Relaxed structures: ZrSe2

In ZrSe2, every Zr atom was replaced by Mo or Sn. Each began in the structure of ZrSe2, and the atoms and the lattice relaxed within its symmetry.

ZrSe2 (R-3m), relaxed in LDA (CP2K):
{"group": "R-3m", "cell": {"a": 3.707, "c": 18.712}, "sites": [["Se", "6c", 0, 0, 0.2492], ["Zr", "3a", 0, 0, 0]]}

MoSe2 (R-3m), unstable to distortion according to a learned potential, relaxed in r2SCAN+rVV10 (our DFT code):
{"group": "R-3m", "cell": {"a": 3.288, "c": 19.455}, "sites": [["Mo", "3a", 0, 0, 0], ["Se", "6c", 0, 0, 0.2462]]}

MoSe2 (R-3m), unstable to distortion according to a learned potential, relaxed in BEEF-vdW (VASP):
{"group": "R-3m", "cell": {"a": 3.305, "c": 20.174}, "sites": [["Mo", "3a", 0, 0, 0], ["Se", "6c", 0, 0, 0.2478]]}

MoSe2 (R-3m), unstable to distortion according to a learned potential, relaxed in LDA (CP2K):
{"group": "R-3m", "cell": {"a": 3.229, "c": 19.005}, "sites": [["Mo", "3a", 0, 0, 0], ["Se", "6c", 0, 0, 0.2434]]}

SnSe2 (R-3m), relaxed in r2SCAN+rVV10 (our DFT code):
{"group": "R-3m", "cell": {"a": 3.824, "c": 19.031}, "sites": [["Se", "6c", 0, 0, 0.2506], ["Sn", "3a", 0, 0, 0]]}

SnSe2 (R-3m), relaxed in optB88-vdW (VASP):
{"group": "R-3m", "cell": {"a": 3.883, "c": 18.962}, "sites": [["Se", "6c", 0, 0, 0.2489], ["Sn", "3a", 0, 0, 0]]}

SnSe2 (R-3m), relaxed in BEEF-vdW (VASP):
{"group": "R-3m", "cell": {"a": 3.901, "c": 20.604}, "sites": [["Se", "6c", 0, 0, 0.2557], ["Sn", "3a", 0, 0, 0]]}

SnSe2 (R-3m), relaxed in LDA (CP2K):
{"group": "R-3m", "cell": {"a": 3.796, "c": 18.273}, "sites": [["Se", "6c", 0, 0, 0.2476], ["Sn", "3a", 0, 0, 0]]}

SnSe2 (R-3m), held on the lattice of ZrSe2, relaxed in r2SCAN+rVV10 (our DFT code):
{"group": "R-3m", "cell": {"a": 3.792, "c": 19.033}, "sites": [["Se", "6c", 0, 0, 0.2501], ["Sn", "3a", 0, 0, 0]]}

SnSe2 (R-3m), held on the lattice of ZrSe2, relaxed in rVV10 (our DFT code):
{"group": "R-3m", "cell": {"a": 3.825, "c": 19.001}, "sites": [["Se", "6c", 0, 0, 0.247], ["Sn", "3a", 0, 0, 0]]}

SnSe2 (R-3m), held on the lattice of ZrSe2, relaxed in BEEF-vdW (VASP):
{"group": "R-3m", "cell": {"a": 3.816, "c": 20.346}, "sites": [["Se", "6c", 0, 0, 0.2536], ["Sn", "3a", 0, 0, 0]]}

SnSe2 (R-3m), held on the lattice of ZrSe2, relaxed in LDA (CP2K):
{"group": "R-3m", "cell": {"a": 3.707, "c": 18.697}, "sites": [["Se", "6c", 0, 0, 0.248], ["Sn", "3a", 0, 0, 0]]}
